Relaxed structures: Mg6CdZnO8

One point defect at a time was put into Mg6CdZnO8: O vacancy (next to 2 Cd and 4 Mg); Mg vacancy (site 1 of 3); Mg vacancy (site 3 of 3). The perfect cell has 32 atoms. Its lattice was held, and the atoms relaxed.

A neutral O vacancy (next to 2 Cd and 4 Mg) in Mg6CdZnO8 (P4/mmm), 32-atom cell, relaxed in PBEsol (VASP):
{"group": "Fmmm", "cell": {"a": 8.65, "b": 8.65, "c": 17.162}, "sites": [["Cd", "8h", 0, 0.1797, 0.5], ["Mg", "8d", 0.25, 0, 0.25], ["Mg", "8g", 0.2234, 0, 0], ["Mg", "8i", 0, 0, 0.124], ["Mg", "8i", 0, 0, 0.3629], ["Mg", "16j", 0.25, 0.25, 0.1264], ["O", "4a", 0, 0, 0], ["O", "8e", 0.25, 0.25, 0], ["O", "8f", 0.25, 0.25, 0.25], ["O", "8i", 0, 0, 0.2466], ["O", "16m", 0, 0.248, 0.369], ["O", "16n", 0.2494, 0, 0.3744], ["Zn", "8c", 0, 0.25, 0.25]]}

A neutral Mg vacancy (site 1 of 3) in Mg6CdZnO8 (P4/mmm), 32-atom cell, spin-polarized, relaxed in PBEsol (VASP):
31
Lattice="0 4.3248 4.3248 0 4.3248 -4.3248 -8.5809 -4.3248 0" pbc="T T T"
Zn -8.549 0 -4.264
Mg -8.493 -2.089 -2.162
Mg -8.493 2.089 -2.162
Mg -4.347 2.119 -2.162
O -2.143 2.171 -2.162
O -6.412 2.294 -2.162
O -4.243 4.325 -2.162
Mg -2.145 4.325 -2.162
O -0.133 4.325 -2.162
Zn -8.549 0 -0.061
O -6.591 4.325 -0.118
Mg -6.497 -2.162 0
Cd -4.381 0 -0.041
O -2.022 0 0.001
Mg -6.497 2.162 0
O -4.282 2.162 0
Mg -2.09 2.162 0
O -0.001 2.162 0
Cd -4.381 4.325 0.041
O -2.022 4.325 -0.001
O -4.282 6.487 0
Mg -2.09 6.487 0
O -0.001 6.487 0
O -6.591 0 0.118
Mg -6.519 0 2.162
O -6.412 2.031 2.162
Mg -4.347 2.206 2.162
O -2.143 2.154 2.162
O -4.075 4.325 2.162
Mg -2.047 4.325 2.162
O -0.027 4.325 2.162

A neutral Mg vacancy (site 3 of 3) in Mg6CdZnO8 (P4/mmm), 32-atom cell, spin-polarized, relaxed in PBEsol (VASP):
{"group": "I4/mmm", "cell": {"a": 6.116, "c": 17.162}, "sites": [["Cd", "4c", 0, 0.5, 0], ["Mg", "2a", 0, 0, 0], ["Mg", "4e", 0, 0, 0.2475], ["Mg", "16m", 0.2436, 0.2436, 0.3742], ["O", "4e", 0, 0, 0.1271], ["O", "4e", 0, 0, 0.3656], ["O", "8f", 0.25, 0.25, 0.25], ["O", "8g", 0, 0.5, 0.1321], ["O", "8h", 0.234, 0.234, 0], ["Zn", "4d", 0, 0.5, 0.25]]}
